Relaxed structures: ZnS

A uniaxial stress strained ZnS along [001]. Positive strain is tensile. The atoms and the rest of the lattice relaxed, so that the only stress is the imposed one.

ZnS (F-43m), -3% uniaxial strain along [001], relaxed in PBEsol (VASP):
{"group": "I-4m2", "cell": {"a": 3.833, "c": 5.198}, "sites": [["S", "2d", 0, 0.5, 0.75], ["Zn", "2a", 0, 0, 0]]}

ZnS (F-43m), -3% uniaxial strain along [001], relaxed in LDA (GPAW):
{"group": "I-4m2", "cell": {"a": 3.78, "c": 5.126}, "sites": [["S", "2d", 0, 0.5, 0.75], ["Zn", "2a", 0, 0, 0]]}

ZnS (F-43m), -1.5% uniaxial strain along [001], relaxed in PBEsol (VASP):
{"group": "I-4m2", "cell": {"a": 3.811, "c": 5.278}, "sites": [["S", "2c", 0, 0.5, 0.25], ["Zn", "2a", 0, 0, 0]]}

ZnS (F-43m), -1.5% uniaxial strain along [001], relaxed in LDA (GPAW):
{"group": "I-4m2", "cell": {"a": 3.758, "c": 5.206}, "sites": [["S", "2d", 0, 0.5, 0.75], ["Zn", "2a", 0, 0, 0]]}

ZnS (F-43m), +1.5% uniaxial strain along [001], relaxed in PBEsol (VASP):
{"group": "I-4m2", "cell": {"a": 3.768, "c": 5.439}, "sites": [["S", "2d", 0, 0.5, 0.75], ["Zn", "2a", 0, 0, 0]]}

ZnS (F-43m), +1.5% uniaxial strain along [001], relaxed in LDA (GPAW):
{"group": "I-4m2", "cell": {"a": 3.716, "c": 5.364}, "sites": [["S", "2d", 0, 0.5, 0.75], ["Zn", "2a", 0, 0, 0]]}

ZnS (F-43m), +3% uniaxial strain along [001], relaxed in PBEsol (VASP):
{"group": "I-4m2", "cell": {"a": 3.748, "c": 5.519}, "sites": [["S", "2d", 0, 0.5, 0.75], ["Zn", "2a", 0, 0, 0]]}

ZnS (F-43m), +3% uniaxial strain along [001], relaxed in LDA (GPAW):
{"group": "I-4m2", "cell": {"a": 3.695, "c": 5.443}, "sites": [["S", "2d", 0, 0.5, 0.75], ["Zn", "2a", 0, 0, 0]]}

ZnS (F-43m), +3% uniaxial strain along [001], other dimensions held, relaxed in PBEsol (VASP):
{"group": "I-4m2", "cell": {"a": 3.789, "c": 5.519}, "sites": [["S", "2d", 0, 0.5, 0.75], ["Zn", "2a", 0, 0, 0]]}

ZnS (F-43m), +3% uniaxial strain along [001], other dimensions held, relaxed in LDA (GPAW):
{"group": "I-4m2", "cell": {"a": 3.737, "c": 5.443}, "sites": [["S", "2d", 0, 0.5, 0.75], ["Zn", "2a", 0, 0, 0]]}
